Crystal record: MnCo5P (P4/mmm)

MnCo5P was built from MnNi5P (P4/mmm) by replacing Ni by Co.

Method
The geometry is from PBEsol (VASP, 500 eV cutoff) under symmetry constraints. Values from the machine-learned potential MACE-MPA-0 follow a separate relaxation.

Computing times, on virtual CPUs of a shared AMD EPYC server
Method | k-points | One run
PBEsol (VASP) | 11×11×6 | not given
MACE-MPA-0 | n/a | under 1 s on 1 CPU
PBEsol+DMFT (w2dynamics) | 14×14×8 | 27 min on 8 CPUs
One run is the wall time to compute the 7-atom cell from scratch, at fixed geometry with those k-points, plus any analysis of its bands, orbitals and charges, which differs between methods. DMFT's k-points and times are for primitive cells, which can have fewer atoms, and one run covers its bands and all the iterations of its loop.

The formation energy's elemental references include antiferromagnetic fcc Mn and orthorhombic P. The anisotropy is the energy with the spins across an axis, as a mean over such directions, less that with them along it. Here that axis is the crystal's main axis of symmetry. It is the spin-orbit part alone, with no dipolar or shape energy, for a perfectly ordered crystal at 0 K, from the magnetic force theorem on a finer k-mesh than the one listed (in the first method, 18×18×11). In tests on 17 metals, PBEsol gave the measured sign for 16, but came within a factor of two for only 10. Bulk MnCo5P was computed with parallel spins. At its relaxed geometry under PBEsol, one antiparallel start ends within 15 meV per magnetic atom, so the true order is left open.

Properties
Method | Formation energy (eV/atom) | Spin moment per atom (μB) | Volume per atom (Å³) | Magnetocrystalline anisotropy (positive for an easy axis), in meV/atom
PBEsol | −0.201 | 0.29 | 10.51 | 0.030
MACE-MPA-0 | −0.142 | n/a | 11.16 | n/a

It has no band gap in PBEsol, and the states at the Fermi level are mainly Co d. Dynamical mean-field theory (PBEsol+DMFT in w2dynamics; U = 7.3 eV and J = 0.88 eV on Co d; U = 6 eV and J = 0.76 eV on Mn d; a static U of 2 eV on P p) describes the paramagnet at 600 K. Such results depend on U and J, and some true Mott insulators stay metals. The paramagnet is a metal whose quasiparticles are damped, so its mass enhancement is rough. It has a mass enhancement of 2.0 and unscreened d moments of up to 1.3 μB.

Stability
At 0 K, MACE-MPA-0 finds no imaginary vibration in a supercell of 56 atoms.

Structure
{"space_group": "P4/mmm (No. 123)", "abc_angstrom": [3.504, 3.504, 5.993], "angles": [90, 90, 90], "sites": [["P", "1d", 0.5, 0.5, 0.5], ["Mn", "1a", 0, 0, 0], ["Co", "1c", 0.5, 0.5, 0], ["Co", "4i", 0, 0.5, 0.2794]]}